Crystal record: NbWTi2O8 (Immm)

NbWTi2O8 was modelled from WTiO4 (Cmmm; itself made from TiO2 by substitution) by replacing 50% of the W by Nb in an ordered pattern.

PBEsol: plane-wave DFT (VASP), gave the structure
MACE-MPA-0: machine-learned potential, relaxed for itself

Computing times, on virtual CPUs of a shared server
Method | k-points | One run
PBEsol (VASP) | 8×8×8 | 2.3 min on 6 CPUs
r2SCAN (VASP) | 8×8×8 | 4.9 min on 6 CPUs
MACE-MPA-0 | n/a | under 1 s on 1 CPU
One run is the wall time to compute the 12-atom cell from scratch, at fixed geometry with those k-points, plus any analysis of its bands, orbitals and charges, which differs between methods.

The density of states is a broadened average over interpolated bands, and can be 20% or more from the value at the Fermi level itself. A review of the runs doubts the density of states, as the average over energy may be far from the value at the Fermi level itself, and can even change the other way.

data_NbWTi2O8
_symmetry_space_group_name_H-M 'Immm'
_symmetry_Int_Tables_number 71
_cell_length_a 5.8
_cell_length_b 6.619
_cell_length_c 6.808
_cell_angle_alpha 90
_cell_angle_beta 90
_cell_angle_gamma 90
loop_
_atom_site_label
_atom_site_fract_x
_atom_site_fract_y
_atom_site_fract_z
O1 0 0.2975 0
O2 0 0.1991 0.5
O3 0.244 0 0.208
Ti1 0.2489 0 0.5
Nb1 0.5 0 0
W1 0 0 0

Formation energy (eV/atom): PBEsol gives −2.717
Volume per atom (Å³): PBEsol gives 10.89, MACE-MPA-0 gives 11.65
Density of states within 0.4 eV of E_F (states/eV per atom): PBEsol gives 0.50

It has no band gap in PBEsol, and the states at the Fermi level are mainly Ti d and W d.

At 0 K, MACE-MPA-0 finds it unstable, with imaginary vibration at the zone centre (down to 96i cm⁻¹).